Relaxed structures: Ta5W4Pt

Films of Ta5W4Pt with (110) faces were cut to different thicknesses. Each has the bulk's composition, and bare surfaces. The in-plane lattice was held at the bulk's, and all atoms relaxed.

The (110) surface of Ta5W4Pt (P4/mmm), 4.6 Å film, relaxed in r2SCAN:
20
Lattice="15.9125 0 0 0 4.5968 0 0 0 15.2858" pbc="T T F"
Ta 0 2.298 6.543
W 1.58 0 6.635
W 4.781 0 6.591
Pt 7.956 0 6.578
W 11.132 0 6.591
W 14.333 0 6.635
Ta 3.225 2.298 6.551
Ta 6.294 2.298 6.577
Ta 9.618 2.298 6.577
Ta 12.687 2.298 6.551
Ta 0 0 8.743
Ta 3.225 0 8.735
Ta 6.294 0 8.708
Ta 9.618 0 8.708
Ta 12.687 0 8.735
W 1.58 2.298 8.651
W 4.781 2.298 8.695
Pt 7.956 2.298 8.708
W 11.132 2.298 8.695
W 14.333 2.298 8.651

The (110) surface of Ta5W4Pt (P4/mmm), 4.6 Å film, relaxed in PBEsol:
20
Lattice="15.8204 0 0 0 4.5717 0 0 0 15.2858" pbc="T T F"
Ta 0 2.286 6.545
W 1.574 0 6.644
W 4.759 0 6.595
Pt 7.91 0 6.571
W 11.062 0 6.595
W 14.247 0 6.644
Ta 3.21 2.286 6.558
Ta 6.271 2.286 6.58
Ta 9.549 2.286 6.58
Ta 12.61 2.286 6.558
W 1.574 2.286 8.642
W 14.247 2.286 8.642
Ta 0 0 8.741
Ta 3.21 0 8.728
Ta 6.271 0 8.706
Ta 9.549 0 8.706
Ta 12.61 0 8.728
W 4.759 2.286 8.691
Pt 7.91 2.286 8.715
W 11.062 2.286 8.691

The (110) surface of Ta5W4Pt (P4/mmm), 6.9 Å film, relaxed in r2SCAN:
30
Lattice="15.9125 0 0 0 4.5968 0 0 0 17.5717" pbc="T T F"
W 1.551 0 6.539
W 14.361 0 6.539
Ta 0 2.298 6.525
Ta 3.175 2.298 6.547
Ta 6.263 2.298 6.509
Ta 9.649 2.298 6.509
Ta 12.738 2.298 6.547
W 4.736 0 6.579
Pt 7.956 0 6.629
W 11.177 0 6.579
Ta 0 0 8.786
Ta 3.2 0 8.786
Ta 6.336 0 8.786
Ta 9.576 0 8.786
Ta 12.713 0 8.786
W 1.598 2.298 8.786
W 4.837 2.298 8.786
Pt 7.956 2.298 8.786
W 11.075 2.298 8.786
W 14.314 2.298 8.786
Pt 7.956 0 10.943
W 1.551 0 11.033
W 4.736 0 10.992
W 11.177 0 10.992
W 14.361 0 11.033
Ta 0 2.298 11.047
Ta 3.175 2.298 11.025
Ta 12.738 2.298 11.025
Ta 6.263 2.298 11.062
Ta 9.649 2.298 11.062

The (110) surface of Ta5W4Pt (P4/mmm), 6.9 Å film, relaxed in PBEsol:
30
Lattice="15.8204 0 0 0 4.5717 0 0 0 17.5717" pbc="T T F"
Ta 0 2.286 6.535
Ta 6.238 2.286 6.516
Ta 9.582 2.286 6.516
W 1.546 0 6.557
W 4.711 0 6.59
Pt 7.91 0 6.63
W 11.11 0 6.59
W 14.275 0 6.557
Ta 3.163 2.286 6.558
Ta 12.657 2.286 6.558
Ta 0 0 8.786
Ta 3.183 0 8.786
Ta 6.304 0 8.786
Ta 9.517 0 8.786
Ta 12.638 0 8.786
W 1.589 2.286 8.786
W 4.811 2.286 8.786
Pt 7.91 2.286 8.786
W 11.009 2.286 8.786
W 14.231 2.286 8.786
Pt 7.91 0 10.942
W 1.546 0 11.015
W 4.711 0 10.982
W 11.11 0 10.982
W 14.275 0 11.015
Ta 0 2.286 11.036
Ta 3.163 2.286 11.014
Ta 12.657 2.286 11.014
Ta 6.238 2.286 11.056
Ta 9.582 2.286 11.056
